Relaxed structures: WGe2SiO8

In WGe2SiO8 at 4 GPa, every W atom was replaced by Zr, Hf or Pb. Each began in the structure of WGe2SiO8, and the atoms and the lattice relaxed at 4 GPa within its symmetry.

WGe2SiO8 (Imm2), at 4 GPa, relaxed in LDA (VASP):
{"group": "Imm2", "cell": {"a": 6.099, "b": 6.199, "c": 5.906}, "sites": [["Ge", "2a", 0, 0, 0.5007], ["Ge", "2b", 0, 0.5, 0.2576], ["O", "4c", 0.2004, 0, 0.7395], ["O", "4c", 0.2045, 0, 0.2599], ["O", "4d", 0, 0.3094, 0.9808], ["O", "4d", 0, 0.3125, 0.5161], ["Si", "2b", 0, 0.5, 0.7493], ["W", "2a", 0, 0, 0]]}

ZrGe2SiO8 (Imm2), at 4 GPa, relaxed in LDA (VASP):
{"group": "Imm2", "cell": {"a": 6.172, "b": 6.343, "c": 5.851}, "sites": [["Ge", "2a", 0, 0, 0.5011], ["Ge", "2b", 0, 0.5, 0.2446], ["O", "4c", 0.2042, 0, 0.7305], ["O", "4c", 0.2098, 0, 0.2703], ["O", "4d", 0, 0.3144, 0.5109], ["O", "4d", 0, 0.3174, 0.9848], ["Si", "2b", 0, 0.5, 0.7571], ["Zr", "2a", 0, 0, 0.0044]]}

HfGe2SiO8 (Imm2), at 4 GPa, relaxed in LDA (VASP):
{"group": "Imm2", "cell": {"a": 6.172, "b": 6.316, "c": 5.82}, "sites": [["Ge", "2a", 0, 0, 0.501], ["Ge", "2b", 0, 0.5, 0.2449], ["Hf", "2a", 0, 0, 0.0039], ["O", "4c", 0.2038, 0, 0.7328], ["O", "4c", 0.2092, 0, 0.2677], ["O", "4d", 0, 0.3138, 0.5109], ["O", "4d", 0, 0.3165, 0.9853], ["Si", "2b", 0, 0.5, 0.7567]]}

PbGe2SiO8 (Imm2), at 4 GPa, relaxed in LDA (VASP):
{"group": "Imm2", "cell": {"a": 6.208, "b": 6.376, "c": 5.905}, "sites": [["Ge", "2a", 0, 0, 0.4997], ["Ge", "2b", 0, 0.5, 0.2479], ["O", "4c", 0.206, 0, 0.7242], ["O", "4c", 0.2104, 0, 0.2748], ["O", "4d", 0, 0.3159, 0.5119], ["O", "4d", 0, 0.3234, 0.9873], ["Pb", "2a", 0, 0, 0.0011], ["Si", "2b", 0, 0.5, 0.7549]]}
